Relaxed structures: ZrTaC2

One point defect at a time was put into ZrTaC2: C vacancy; Ta vacancy; N interstitial. The perfect cell has 28 atoms. Its lattice was held, and the atoms relaxed.

A neutral C vacancy in ZrTaC2 (R-3m), 28-atom cell, relaxed in PBE (VASP):
{"group": "R3", "cell": {"a": 8.562, "c": 15.942}, "sites": [["C", "3a", 0, 0, 0.7548], ["C", "9b", 0.046, 0.8065, 0.4212], ["C", "9b", 0.0482, 0.8085, 0.9123], ["C", "9b", 0.1415, 0.4285, 0.7545], ["C", "9b", 0.1425, 0.4275, 0.2455], ["Ta", "3a", 0, 0, 0.501], ["Ta", "9b", 0.0463, 0.7976, 0.1633], ["Ta", "9b", 0.14, 0.4289, 0.5008], ["Zr", "3a", 0, 0, 0.9997], ["Zr", "9b", 0.0462, 0.8084, 0.6656], ["Zr", "9b", 0.1357, 0.4232, 0.0031]]}

A neutral Ta vacancy in ZrTaC2 (R-3m), 28-atom cell, relaxed in PBE (VASP):
{"group": "R-3", "cell": {"a": 8.562, "c": 15.942}, "sites": [["C", "6c", 0, 0, 0.2521], ["C", "18f", 0.045, 0.8073, 0.412], ["C", "18f", 0.0503, 0.7975, 0.9196], ["Ta", "18f", 0.0507, 0.807, 0.6671], ["Zr", "3b", 0, 0, 0.5], ["Zr", "18f", 0.0508, 0.8158, 0.1628]]}

A neutral N interstitial in ZrTaC2 (R-3m), 28-atom cell, relaxed in PBE (VASP):
29
Lattice="-1.6181 4.6711 -5.3139 3.2362 3.7368 5.3139 4.8543 -0.9342 -5.3139" pbc="T T T"
C 3.252 3.784 -6.705
Zr 3.175 1.962 -5.404
Zr 1.636 4.69 -5.291
Zr 4.88 4.665 -5.277
N 4.275 0.618 -4.326
C 3.172 -0.05 -3.883
C 1.628 2.808 -3.916
C 4.883 2.928 -3.864
C 0.126 5.571 -3.863
C 3.256 5.614 -3.9
C 6.49 5.61 -3.912
Ta 3.269 3.73 -2.651
Ta 0.042 3.769 -2.66
Ta 6.493 3.771 -2.65
Ta 1.641 6.533 -2.662
Ta 1.57 0.961 -2.624
Ta 4.834 6.496 -2.646
Ta 4.946 0.995 -2.489
C 0.028 1.886 -1.487
C 3.239 1.872 -1.378
C 6.512 1.876 -1.364
C 1.632 4.658 -1.37
C 4.853 4.687 -1.388
C 3.266 7.465 -1.405
Zr 1.675 8.308 -0.053
Zr 1.598 2.798 0.031
Zr 4.821 2.814 0.013
Zr 3.239 5.596 0.011
C 3.23 3.735 1.406
